Computed properties of InLiCl2 (R-3m)

InLiCl2 was built from NaLiCl2 (R-3m; itself made from NaCl by substitution) by replacing Na by In.

We optimised the atoms and lattice with plane-wave PBEsol in our DFT code, keeping the symmetry. We then ran the hybrid HSE06@PBE (GPAW) on the result. For comparison we relaxed it with the machine-learned potential PET-OMat-S and r2SCAN (our DFT code).

Computing times, on virtual CPUs of a shared Intel Xeon (Granite Rapids) server
Method | k-points | One run
PBEsol (our DFT code) | 10×10×10 | 30 s on 1 CPU
r2SCAN (our DFT code) | 10×10×10 | 38 s on 1 CPU
HSE06@PBE (GPAW) | 6×6×6 | not given
PET-OMat-S | n/a | under 1 s on 1 CPU
One run is the wall time to compute the 4-atom cell from scratch, at fixed geometry with those k-points, plus any analysis of its bands, orbitals and charges, which differs between methods.

A machine-learned potential finds that this structure, once disturbed, distorts and gains at least 28 meV per atom.

Property | PBEsol | HSE06@PBE | PET-OMat-S | r2SCAN
Band gap (eV) | 1.41 | 2.21 | n/a | 1.89
Formation energy (eV/atom) | −1.288 | n/a | −1.410 | −1.450
Volume per atom (Å³) | 22.08 | n/a | 23.92 | 23.10
Mean static permittivity | 36.3 | n/a | n/a | n/a
Bulk modulus (GPa) | 27 | n/a | 22 | 26
Harmonic-mean electron mass (m_e) | 0.399 | n/a | n/a | 0.432
Harmonic-mean hole mass (m_e) | 0.67 | n/a | n/a | 0.75
Mean electronic permittivity | 5.12 | n/a | n/a | n/a
Shear modulus (GPa) | 11 | n/a | 8 | 11

In PBEsol the gap is indirect; the valence edge is mainly Cl p and In s; the conduction edge is mainly In p.

At 0 K, PBEsol finds no imaginary vibration at the zone centre, though PET-OMat-S finds it unstable, with imaginary vibration in a supercell of 16 atoms (down to 51i cm⁻¹).

The crystal is trigonal (R-3m). Its primitive cell in extended XYZ format, in Å:
4
Lattice="-1.8799 3.256 0 1.8799 3.256 0 -1.8799 -1.0854 -7.2139" pbc="T T T"
Li 0 0 0
In -1.88 1.085 -3.607
Cl 0 2.171 -1.39
Cl -1.88 3.256 -5.824

Li has 6 Cl at 2.58 Å; In has 6 Cl at 3.10 Å.